Rb2K2SnBi2 (R-3m)

Rb2K2SnBi2 was modelled from Rb2K2CdBi2 (R-3m) by replacing Cd by Sn.

Method
We optimised the atoms and lattice with plane-wave r2SCAN in VASP, keeping the symmetry. For comparison we relaxed it with PBEsol (VASP) and the machine-learned potential MACE-MPA-0.

Computing times, on virtual CPUs of a shared AMD EPYC server
Method | k-points | One run
r2SCAN (VASP) | 8×8×8 | not given
r2SCAN (GPAW) | 8×8×8 | 22 min on 8 CPUs
PBEsol (VASP) | 8×8×8 | not given
SCAN (VASP) | 8×8×8 | not given
HSE06 (VASP) | 4×4×4 | not given
MACE-MPA-0 | n/a | under 1 s on 1 CPU
One run is the wall time to compute the 7-atom cell from scratch, at fixed geometry with those k-points, plus any analysis of its bands, orbitals and charges, which differs between methods.

A machine-learned potential finds that this structure, once disturbed, distorts and gains at least 104 meV per atom. The density of states is a broadened average over interpolated bands, and can be 20% or more from the value at the Fermi level itself.

Properties
Property | Method and value
Formation energy (eV/atom) | r2SCAN gives −0.290, PBEsol gives −0.185, MACE-MPA-0 gives −0.222
Volume per atom (Å³) | r2SCAN gives 50.66, PBEsol gives 49.20, MACE-MPA-0 gives 51.95
Bulk modulus (GPa) | MACE-MPA-0 gives 11
Density of states at E_F (states/eV per atom) | r2SCAN gives 1.07, PBEsol gives 1.01

It has no band gap in r2SCAN, and the states at the Fermi level are mainly Bi p and Sn p.

Stability
At 0 K, MACE-MPA-0 finds it unstable, with imaginary vibration at the zone centre (down to 50i cm⁻¹).

Structure
The crystal is trigonal (R-3m). Its primitive cell in POSCAR format:
Rb2K2SnBi2
1.0
-6.2663 0 0
-3.1331 0 5.4268
0 10.4287 -3.6178
K Rb Sn Bi
2 2 1 2
Direct
0.2092 0.5815 0.3723
0.7908 0.4185 0.6277
0.3826 0.2348 0.8522
0.6174 0.7652 0.1478
0 0 0
0.0924 0.8152 0.7228
0.9076 0.1848 0.2772